Relaxed structures: Li2PNO2

One point defect at a time was put into Li2PNO2: N vacancy; N interstitial. The perfect cell has 48 atoms. Its lattice was held, and the atoms relaxed.

Li2PNO2 (Cmc21), relaxed in r2SCAN:
{"group": "Cmc2_1", "cell": {"a": 9.017, "b": 5.383, "c": 4.699}, "sites": [["Li", "8b", 0.1663, 0.1585, 0.5014], ["N", "4a", 0, 0.385, 0.3438], ["O", "8b", 0.1397, 0.1931, 0.9173], ["P", "4a", 0, 0.3448, 0.9996]]}

A neutral N vacancy in Li2PNO2 (Cmc21), 48-atom cell, spin-polarized, relaxed in r2SCAN:
47
Lattice="0 -4.6993 -5.3834 0 4.6993 -5.3834 9.0171 0 0" pbc="T T T"
O 1.26 -0.399 -9.716
O 7.757 -0.399 -9.716
P 0 -0.012 -8.903
Li 3.03 0.02 -8.945
Li 5.987 0.02 -8.945
N 0 1.606 -8.689
N 0 -0.744 -7.445
P 0 -2.361 -7.231
Li 2.963 -2.344 -7.234
Li 6.054 -2.344 -7.234
P 0 2.339 -7.236
Li 3.008 2.347 -7.237
Li 6.009 2.347 -7.237
O 3.258 -0.415 -7.004
O 5.759 -0.415 -7.004
O 1.26 -2.752 -6.414
O 7.757 -2.752 -6.414
O 1.259 1.952 -6.419
O 7.758 1.952 -6.419
Li 1.499 0.005 -6.228
P 4.509 0.013 -6.185
Li 7.518 0.005 -6.228
N 4.509 1.632 -6.012
N 4.509 3.982 -4.793
N 4.509 -0.644 -4.694
P 4.509 -2.305 -4.588
P 4.509 2.371 -4.557
Li 1.497 -2.343 -4.52
Li 7.52 -2.343 -4.52
Li 1.501 2.355 -4.53
Li 7.517 2.355 -4.53
O 1.257 -0.389 -4.343
O 7.76 -0.389 -4.343
O 3.243 -2.728 -3.76
O 5.774 -2.728 -3.76
O 3.252 1.985 -3.724
O 5.765 1.985 -3.724
P 0 -0.008 -3.523
Li 2.992 0.025 -3.538
Li 6.025 0.025 -3.538
N 0 1.61 -3.302
N 0 -0.744 -2.071
O 3.219 -0.431 -1.681
O 5.798 -0.431 -1.681
P 4.509 0.021 -0.893
Li 1.5 -0.022 -0.846
Li 7.517 -0.022 -0.846

A neutral N vacancy in Li2PNO2 (Cmc21), 48-atom cell, spin-polarized, relaxed in PBEsol:
47
Lattice="0 -4.706 -5.3971 0 4.706 -5.3971 9.0261 0 0" pbc="T T T"
O 1.266 -0.402 -9.743
O 7.76 -0.402 -9.743
Li 3.036 0.02 -8.968
Li 5.99 0.02 -8.968
P 0 -0.013 -8.926
N 0 1.613 -8.717
N 0 -0.74 -7.458
Li 2.966 -2.347 -7.254
Li 6.061 -2.347 -7.254
P 0 2.341 -7.254
Li 3.015 2.353 -7.257
Li 6.011 2.353 -7.257
P 0 -2.365 -7.25
O 3.256 -0.419 -7.025
O 5.77 -0.419 -7.025
O 1.266 -2.758 -6.428
O 7.76 -2.758 -6.428
O 1.266 1.953 -6.434
O 7.76 1.953 -6.434
Li 1.499 0.006 -6.244
P 4.513 0.01 -6.202
Li 7.527 0.006 -6.244
N 4.513 1.637 -6.032
N 4.513 3.989 -4.798
N 4.513 -0.643 -4.703
P 4.513 -2.313 -4.609
P 4.513 2.37 -4.566
Li 1.496 -2.345 -4.531
Li 7.531 -2.345 -4.531
Li 1.5 2.358 -4.542
Li 7.527 2.358 -4.542
O 1.264 -0.391 -4.356
O 7.763 -0.391 -4.356
O 3.242 -2.735 -3.772
O 5.784 -2.735 -3.772
O 3.25 1.982 -3.73
O 5.776 1.982 -3.73
P 0 -0.008 -3.533
Li 2.998 0.023 -3.544
Li 6.029 0.023 -3.544
N 0 1.618 -3.316
N 0 -0.739 -2.071
O 3.218 -0.427 -1.682
O 5.808 -0.427 -1.682
P 4.513 0.027 -0.888
Li 1.498 -0.021 -0.848
Li 7.528 -0.021 -0.848

A neutral N interstitial in Li2PNO2 (Cmc21), 48-atom cell, spin-polarized, relaxed in r2SCAN:
49
Lattice="0 -4.6993 -5.3834 0 4.6993 -5.3834 9.0171 0 0" pbc="T T T"
O 7.773 -0.368 -9.767
O 1.285 -0.357 -9.721
Li 6 0.02 -9.007
Li 3.065 0.105 -9.002
P 0.004 0.018 -8.93
N 9.006 1.63 -8.702
N 8.99 -0.731 -7.486
Li 2.917 -2.27 -7.255
P 9.002 -2.349 -7.27
Li 6.148 -2.224 -7.302
Li 6.042 2.114 -7.249
P 0.002 2.348 -7.24
O 3.262 -0.395 -6.997
O 5.771 -0.361 -6.993
Li 2.935 2.339 -7.015
O 7.756 -2.749 -6.453
N 4.899 -3.335 -6.365
O 1.235 -2.714 -6.45
O 1.228 1.935 -6.388
O 7.764 1.941 -6.43
Li 1.479 -0.01 -6.247
P 4.504 0.013 -6.172
Li 7.55 0.005 -6.222
N 4.503 1.617 -5.988
N 3.827 -2.977 -5.611
N 4.595 3.945 -4.857
N 4.522 -0.602 -4.655
Li 7.46 -2.359 -4.563
Li 7.546 2.379 -4.569
Li 1.513 -2.339 -4.533
Li 1.503 2.381 -4.523
P 4.553 2.352 -4.544
O 1.271 -0.377 -4.363
O 7.776 -0.414 -4.352
P 4.354 -2.166 -4.292
O 5.67 -2.755 -3.76
O 3.283 2.021 -3.715
O 5.824 1.976 -3.745
Li 6.087 0.044 -3.552
P 0.014 -0.012 -3.537
Li 2.959 0.07 -3.507
O 3.163 -2.511 -3.398
N 0 1.612 -3.337
N 0.034 -0.733 -2.075
O 5.847 -0.741 -1.813
O 3.261 -0.492 -1.689
P 4.625 -0.249 -1.032
Li 7.507 -0.02 -0.902
Li 1.588 0.076 -0.838

A neutral N interstitial in Li2PNO2 (Cmc21), 48-atom cell, spin-polarized, relaxed in PBEsol:
49
Lattice="0 -4.706 -5.3971 0 4.706 -5.3971 9.0261 0 0" pbc="T T T"
O 7.775 -0.37 -9.793
O 1.291 -0.36 -9.747
P 0.004 0.017 -8.952
Li 6.003 0.021 -9.031
Li 3.072 0.11 -9.034
N 9.015 1.637 -8.728
N 9 -0.728 -7.498
P 9.012 -2.354 -7.286
Li 2.923 -2.273 -7.275
Li 6.154 -2.229 -7.32
Li 6.047 2.115 -7.268
P 0.002 2.35 -7.257
O 3.261 -0.396 -7.021
O 5.782 -0.361 -7.015
Li 2.939 2.339 -7.034
O 7.76 -2.754 -6.463
O 1.243 -2.72 -6.462
N 4.907 -3.341 -6.38
O 1.233 1.935 -6.4
O 7.767 1.941 -6.443
Li 1.478 -0.01 -6.262
P 4.509 0.014 -6.191
Li 7.561 0.005 -6.236
N 4.508 1.626 -6.01
N 3.834 -2.984 -5.629
N 4.596 3.955 -4.864
N 4.527 -0.595 -4.664
Li 7.472 -2.362 -4.572
P 4.556 2.353 -4.555
Li 7.557 2.382 -4.579
Li 1.509 -2.34 -4.544
Li 1.5 2.384 -4.533
O 1.276 -0.379 -4.375
O 7.778 -0.416 -4.363
P 4.359 -2.168 -4.305
O 5.682 -2.759 -3.77
O 5.834 1.978 -3.752
O 3.28 2.02 -3.724
Li 6.09 0.045 -3.558
P 0.013 -0.013 -3.545
Li 2.964 0.069 -3.517
O 3.159 -2.514 -3.411
N 9.025 1.619 -3.348
N 0.035 -0.729 -2.073
O 5.86 -0.747 -1.819
O 3.258 -0.497 -1.697
P 4.629 -0.255 -1.036
Li 7.515 -0.018 -0.903
Li 1.588 0.075 -0.839
